Relaxed structures: ScNi2Ga

One point defect at a time was put into ScNi2Ga: Sc vacancy; Ni-on-Sc antisite; Ni vacancy. The perfect cell has 32 atoms. Its lattice was held, and the atoms relaxed.

ScNi2Ga (Fm-3m), relaxed in optPBE-vdW (VASP):
{"group": "Fm-3m", "cell": {"a": 6.063}, "sites": [["Ga", "4b", 0, 0, 0.5], ["Ni", "8c", 0.25, 0.25, 0.25], ["Sc", "4a", 0, 0, 0]]}

A neutral Sc vacancy in ScNi2Ga (Fm-3m), 32-atom cell, relaxed in r2SCAN (our DFT code):
{"group": "Fm-3m", "cell": {"a": 11.975}, "sites": [["Ga", "8c", 0.25, 0.25, 0.25], ["Ga", "24e", 0, 0, 0.25], ["Ni", "32f", 0.1139, 0.1139, 0.1139], ["Ni", "32f", 0.1246, 0.1246, 0.3754], ["Sc", "4b", 0, 0, 0.5], ["Sc", "24d", 0, 0.25, 0.25]]}

A neutral Sc vacancy in ScNi2Ga (Fm-3m), 32-atom cell, relaxed in PBEsol (our DFT code):
{"group": "Fm-3m", "cell": {"a": 11.916}, "sites": [["Ga", "8c", 0.25, 0.25, 0.25], ["Ga", "24e", 0, 0, 0.2505], ["Ni", "32f", 0.1134, 0.1134, 0.1134], ["Ni", "32f", 0.1246, 0.1246, 0.3754], ["Sc", "4b", 0, 0, 0.5], ["Sc", "24d", 0, 0.25, 0.25]]}

A neutral Sc vacancy in ScNi2Ga (Fm-3m), 32-atom cell, relaxed in optPBE-vdW (VASP):
{"group": "Fm-3m", "cell": {"a": 12.126}, "sites": [["Ga", "8c", 0.25, 0.25, 0.25], ["Ga", "24e", 0, 0, 0.2502], ["Ni", "32f", 0.1136, 0.1136, 0.1136], ["Ni", "32f", 0.1247, 0.1247, 0.3753], ["Sc", "4b", 0, 0, 0.5], ["Sc", "24d", 0, 0.25, 0.25]]}

A neutral Ni-on-Sc antisite in ScNi2Ga (Fm-3m), 32-atom cell, relaxed in r2SCAN (our DFT code):
{"group": "Fm-3m", "cell": {"a": 11.975}, "sites": [["Ga", "8c", 0.25, 0.25, 0.25], ["Ga", "24e", 0, 0, 0.2495], ["Ni", "4a", 0, 0, 0], ["Ni", "32f", 0.1171, 0.1171, 0.1171], ["Ni", "32f", 0.1241, 0.1241, 0.3759], ["Sc", "4b", 0, 0, 0.5], ["Sc", "24d", 0, 0.25, 0.25]]}

A neutral Ni-on-Sc antisite in ScNi2Ga (Fm-3m), 32-atom cell, relaxed in PBEsol (our DFT code):
{"group": "Fm-3m", "cell": {"a": 11.916}, "sites": [["Ga", "8c", 0.25, 0.25, 0.25], ["Ga", "24e", 0, 0, 0.2496], ["Ni", "4a", 0, 0, 0], ["Ni", "32f", 0.1175, 0.1175, 0.1175], ["Ni", "32f", 0.1242, 0.1242, 0.3758], ["Sc", "4b", 0, 0, 0.5], ["Sc", "24d", 0, 0.25, 0.25]]}

A neutral Ni-on-Sc antisite in ScNi2Ga (Fm-3m), 32-atom cell, relaxed in optPBE-vdW (VASP):
{"group": "Fm-3m", "cell": {"a": 12.126}, "sites": [["Ga", "8c", 0.25, 0.25, 0.25], ["Ga", "24e", 0, 0, 0.2497], ["Ni", "4a", 0, 0, 0], ["Ni", "32f", 0.1176, 0.1176, 0.1176], ["Ni", "32f", 0.1243, 0.1243, 0.3757], ["Sc", "4b", 0, 0, 0.5], ["Sc", "24d", 0, 0.25, 0.25]]}

A neutral Ni vacancy in ScNi2Ga (Fm-3m), 32-atom cell, relaxed in r2SCAN (our DFT code):
{"group": "F-43m", "cell": {"a": 11.975}, "sites": [["Ga", "16e", 0.1268, 0.1268, 0.3732], ["Ga", "16e", 0.1279, 0.1279, 0.8721], ["Ni", "4b", 0, 0, 0.5], ["Ni", "4c", 0.25, 0.25, 0.25], ["Ni", "4d", 0.25, 0.25, 0.75], ["Ni", "24f", 0, 0, 0.2547], ["Ni", "24g", 0.0032, 0.25, 0.25], ["Sc", "16e", 0.1183, 0.1183, 0.1183], ["Sc", "16e", 0.1249, 0.1249, 0.6249]]}

A neutral Ni vacancy in ScNi2Ga (Fm-3m), 32-atom cell, relaxed in PBEsol (our DFT code):
{"group": "F-43m", "cell": {"a": 11.916}, "sites": [["Ga", "16e", 0.1268, 0.1268, 0.3732], ["Ga", "16e", 0.1277, 0.1277, 0.8723], ["Ni", "4b", 0, 0, 0.5], ["Ni", "4c", 0.25, 0.25, 0.25], ["Ni", "4d", 0.25, 0.25, 0.75], ["Ni", "24f", 0, 0, 0.2546], ["Ni", "24g", 0.0031, 0.25, 0.25], ["Sc", "16e", 0.1181, 0.1181, 0.1181], ["Sc", "16e", 0.1249, 0.1249, 0.6249]]}

A neutral Ni vacancy in ScNi2Ga (Fm-3m), 32-atom cell, relaxed in optPBE-vdW (VASP):
{"group": "F-43m", "cell": {"a": 12.126}, "sites": [["Ga", "16e", 0.1268, 0.1268, 0.3732], ["Ga", "16e", 0.1273, 0.1273, 0.8727], ["Ni", "4b", 0, 0, 0.5], ["Ni", "4c", 0.25, 0.25, 0.25], ["Ni", "4d", 0.25, 0.25, 0.75], ["Ni", "24f", 0, 0, 0.2538], ["Ni", "24g", 0.003, 0.25, 0.25], ["Sc", "16e", 0.1185, 0.1185, 0.1185], ["Sc", "16e", 0.1249, 0.1249, 0.6249]]}
